Relaxed structures: Pb2SnS3

In Pb2SnS3, one Pb atom in 8 was replaced by Au or Bi. All runs used one cell of 24 atoms, in which the atoms and the lattice relaxed.

Pb2SnS3 (P-3m1), relaxed in PBE (VASP):
{"group": "P-3m1", "cell": {"a": 4.212, "c": 10.327}, "sites": [["Pb", "2d", "1/3", "2/3", 0.6695], ["S", "1b", 0, 0, 0.5], ["S", "2d", "1/3", "2/3", 0.1599], ["Sn", "1a", 0, 0, 0]]}

Au substituting for Pb in Pb2SnS3 (P-3m1), 1 in 8, relaxed in PBE (VASP):
{"group": "P3m1", "cell": {"a": 8.348, "c": 10.422}, "sites": [["Au", "1a", 0, 0, 0.7853], ["Pb", "1b", "1/3", "2/3", 0.3381], ["Pb", "3d", 0.0014, 0.5007, 0.6659], ["Pb", "3d", 0.3273, 0.1636, 0.3356], ["S", "1a", 0, 0, 0.1569], ["S", "1b", "1/3", "2/3", 0.8355], ["S", "1c", "2/3", "1/3", 0.496], ["S", "3d", 0.1704, 0.3407, 0.4875], ["S", "3d", 0.3379, 0.1689, 0.8292], ["S", "3d", 0.5067, 0.0134, 0.1448], ["Sn", "1c", "2/3", "1/3", 0.0028], ["Sn", "3d", 0.1675, 0.335, 0.9987]]}

Bi substituting for Pb in Pb2SnS3 (P-3m1), 1 in 8, relaxed in PBE (VASP):
{"group": "P3m1", "cell": {"a": 8.484, "c": 10.193}, "sites": [["Bi", "1a", 0, 0, 0.677], ["Pb", "1b", "1/3", "2/3", 0.3357], ["Pb", "3d", 0.0014, 0.5007, 0.6705], ["Pb", "3d", 0.3331, 0.1666, 0.3331], ["S", "1a", 0, 0, 0.1573], ["S", "1b", "1/3", "2/3", 0.8384], ["S", "1c", "2/3", "1/3", 0.4981], ["S", "3d", 0.1673, 0.3346, 0.5013], ["S", "3d", 0.3126, 0.1563, 0.8309], ["S", "3d", 0.5053, 0.0106, 0.1568], ["Sn", "1c", "2/3", "1/3", 0.0143], ["Sn", "3d", 0.1657, 0.3315, 0.0005]]}
